Relaxed structures: SrRu2As2

Films of SrRu2As2 with (100) faces were cut to different thicknesses. Each has the bulk's composition, and bare surfaces. Indices refer to the conventional cell of the ordered crystal (I4/mmm). The in-plane lattice was held at the bulk's, and all atoms relaxed.

The (100) surface of SrRu2As2 (I4/mmm), 4.2 Å film, relaxed in PBEsol (GPAW):
10
Lattice="10.9899 0 0 0 4.1706 0 0 0 15.0844" pbc="T T F"
As 1.919 2.085 6.153
As 9.071 2.085 6.153
Ru 2.9 0 6.664
Ru 8.09 0 6.664
Sr 5.495 2.085 7.061
Sr 0 0 8.024
Ru 2.595 2.085 8.42
Ru 8.395 2.085 8.42
As 3.576 0 8.931
As 7.414 0 8.931

The (100) surface of SrRu2As2 (I4/mmm), 6.3 Å film, relaxed in PBEsol (GPAW):
15
Lattice="10.9899 0 0 0 4.1706 0 0 0 17.1687" pbc="T T F"
Sr 5.495 2.085 6.424
As 1.623 2.085 6.451
As 9.366 2.085 6.451
Ru 2.721 0 6.651
Ru 8.269 0 6.651
Sr 0 0 8.584
As 4.055 0 8.584
As 6.935 0 8.584
Ru 2.78 2.085 8.584
Ru 8.21 2.085 8.584
Ru 2.721 0 10.518
Ru 8.269 0 10.518
As 1.623 2.085 10.718
Sr 5.495 2.085 10.745
As 9.366 2.085 10.718

The (100) surface of SrRu2As2 (I4/mmm), 8.3 Å film, relaxed in PBEsol (GPAW):
20
Lattice="10.9899 0 0 0 4.1706 0 0 0 19.2531" pbc="T T F"
As 1.824 2.085 6.385
Sr 5.495 2.085 6.404
As 9.166 2.085 6.385
Ru 2.917 0 6.652
Ru 8.072 0 6.652
Sr 0 0 8.197
Ru 2.831 2.085 8.599
Ru 8.159 2.085 8.599
As 4.07 0 8.712
As 6.92 0 8.712
As 1.425 2.085 10.541
As 9.565 2.085 10.541
Ru 2.664 0 10.654
Ru 8.326 0 10.654
Sr 5.495 2.085 11.056
Ru 2.578 2.085 12.601
Ru 8.412 2.085 12.601
Sr 0 0 12.849
As 3.671 0 12.868
As 7.319 0 12.868
